Crystal record: CoNi2V2O8 (Cmce)

The starting structure is that of Mg2CoV2O8 (Cmce), with Mg replaced by Ni.

VASP relaxed the atoms and the lattice in PBE+U, with PBE PAW potentials (O, V_pv, Co, Ni_pv), a 520 eV cutoff, Gaussian smearing of 0.05 eV, U = 3.25 eV on V d, U = 3.32 eV on Co d, U = 6.2 eV on Ni d and 4×4×3 k-points along the computed cell's own vectors. r2SCAN was run once at that geometry, with no U, from the same starting spins. The spins are collinear and spin–orbit coupling is left out, so no moment has an orbital part. An atom's moment is the part within a sphere round it, so the atoms' moments needn't add up to the cell's. In a test, such moments on V to Ni lay typically 0.2 to 0.4 μB from measured ordered moments. In a test, a search of spin orders like the one below ended with antiparallel spins for three in four known antiferromagnets, and with parallel ones for seven in eight ferromagnets.

Computing times, on virtual CPUs of a shared Intel Xeon server
Method | k-points | Work | Runs | Total CPU time
PBE+U (VASP) | 4×4×3 | 1 cell of 26 atoms, relaxed | 14 | 19 h
r2SCAN (VASP) | 4×4×3 | 1 cell of 26 atoms, fixed geometry | 1 | 2.2 h
A total includes any relaxation, mostly from another method's geometry, and further runs for band edges, spin states, other properties or references, whose cells and meshes can differ.

The PBE+U formation energy is against the pure elements, each relaxed by the same method but with no U on V, Co or Ni. It includes the fitted corrections of Wang et al. (2021) that the Materials Project uses: −0.687 eV for each O, −1.700 eV for each V, −1.638 eV for each Co and −2.541 eV for each Ni. In a test on known compounds, such values lay typically 0.05 eV per atom from measured enthalpies, and over 0.18 in one case of ten. It doesn't show whether the crystal is stable against other compounds.

Net spin moment of the 26-atom cell: PBE+U gives 0.00 μB, r2SCAN gives 0.00 μB
Formation energy: PBE+U gives −1.893 eV/atom
Volume: PBE+U gives 11.24 Å³ per atom

In PBE+U the state given has antiparallel spins that cancel, and a gap at the computed k-points. Its spins started with sizes of 4 μB on Co and 3 μB on Ni. The crystal was first relaxed from a start with parallel spins, and two other patterns of signs were then tried at that geometry. The lower lay 18 meV per atom of Co or Ni below the first state, so it was relaxed in its turn and is the one given. The first had parallel spins, with a net moment of 14.00 μB for this cell. An order that wasn't tried may lie lower. The same was done from low starting moments on Co and Ni, which ended 65 meV per atom higher, with up to 1.8 μB on Co or Ni. The relaxation kept the symmetry of the atoms and their starting spins. Any distortions of under 0.02 Å were then averaged out.

The crystal is orthorhombic (Cmce). Its 26-atom cell in extended XYZ format, in Å:
26
Lattice="3.0201 -5.7761 0 3.0201 5.7761 0 0 0 8.3777" pbc="T T T"
O 4.426 -1.367 4.203
O 4.426 1.367 4.174
O 1.406 1.367 0.015
O 1.406 -1.367 8.363
O 1.615 1.367 4.174
O 1.615 -1.367 4.203
O 4.635 -1.367 8.363
O 4.635 1.367 0.015
O 3.02 2.914 6.104
O 3.02 -2.914 2.274
O 3.02 2.862 1.915
O 3.02 -2.862 6.463
O 3.02 5.773 6.247
O 3.02 -5.773 2.13
O 3.02 0.004 2.058
O 3.02 -0.004 6.319
V 3.02 1.429 5.183
V 3.02 -1.429 3.195
V 3.02 4.347 0.994
V 3.02 -4.347 7.384
Co 0 0 4.189
Co 3.02 0 0
Ni 4.53 -1.507 6.283
Ni 4.53 1.507 2.094
Ni 1.51 1.507 2.094
Ni 1.51 -1.507 6.283

Spin moments in μB, in the same order of atoms:
PBE+U: 0.02 0.02 −0.02 −0.02 0.00 0.00 0.00 0.00 −0.01 −0.01 0.01 0.01 0.02 0.02 −0.02 −0.02 0.04 0.04 −0.04 −0.04 2.70 −2.70 1.78 1.78 −1.78 −1.78
r2SCAN: 0.04 0.04 −0.04 −0.04 0.00 0.00 0.00 0.00 −0.01 −0.01 0.01 0.01 0.03 0.03 −0.03 −0.03 0.04 0.04 −0.04 −0.04 2.66 −2.66 1.65 1.65 −1.65 −1.65